Relaxed structures: YNi

Hydrostatic pressure was applied to YNi. The atoms and the lattice relaxed at each pressure.

YNi (Pnma), at 2.5 GPa, relaxed in PBEsol (VASP):
{"group": "Pnma", "cell": {"a": 6.905, "b": 4.091, "c": 5.314}, "sites": [["Ni", "4c", 0.0368, 0.75, 0.3744], ["Y", "4c", 0.18, 0.75, 0.8676]]}

YNi (Pnma), at 5 GPa, relaxed in PBEsol (VASP):
{"group": "Pnma", "cell": {"a": 6.798, "b": 4.096, "c": 5.251}, "sites": [["Ni", "4c", 0.0373, 0.75, 0.3722], ["Y", "4c", 0.1798, 0.75, 0.8675]]}

YNi (Pnma), at 10 GPa, relaxed in PBEsol (VASP):
{"group": "Pnma", "cell": {"a": 6.62, "b": 4.089, "c": 5.162}, "sites": [["Ni", "4c", 0.0382, 0.75, 0.3681], ["Y", "4c", 0.1793, 0.75, 0.8667]]}
